Relaxed structures: In2Ga2PAs3

In In2Ga2PAs3, every Ga atom was replaced by B or Al. Each began in the structure of In2Ga2PAs3, and the atoms and the lattice relaxed within its symmetry.

In2Al2PAs3 (R3m), relaxed in LDA (VASP):
{"group": "R3m", "cell": {"a": 4.088, "c": 40.182}, "sites": [["Al", "3a", 0, 0, 0.3143], ["Al", "3a", 0, 0, 0.8123], ["As", "3a", 0, 0, 0.2538], ["As", "3a", 0, 0, 0.4976], ["As", "3a", 0, 0, 0.7517], ["In", "3a", 0, 0, 0.0604], ["In", "3a", 0, 0, 0.5625], ["P", "3a", 0, 0, 0.9974]]}

In2Al2PAs3 (R3m), held on the lattice of In2Ga2PAs3, relaxed in LDA (VASP):
{"group": "R3m", "cell": {"a": 4.077, "c": 40.206}, "sites": [["Al", "3a", 0, 0, 0.3143], ["Al", "3a", 0, 0, 0.8122], ["As", "3a", 0, 0, 0.2538], ["As", "3a", 0, 0, 0.4976], ["As", "3a", 0, 0, 0.7518], ["In", "3a", 0, 0, 0.0604], ["In", "3a", 0, 0, 0.5625], ["P", "3a", 0, 0, 0.9974]]}
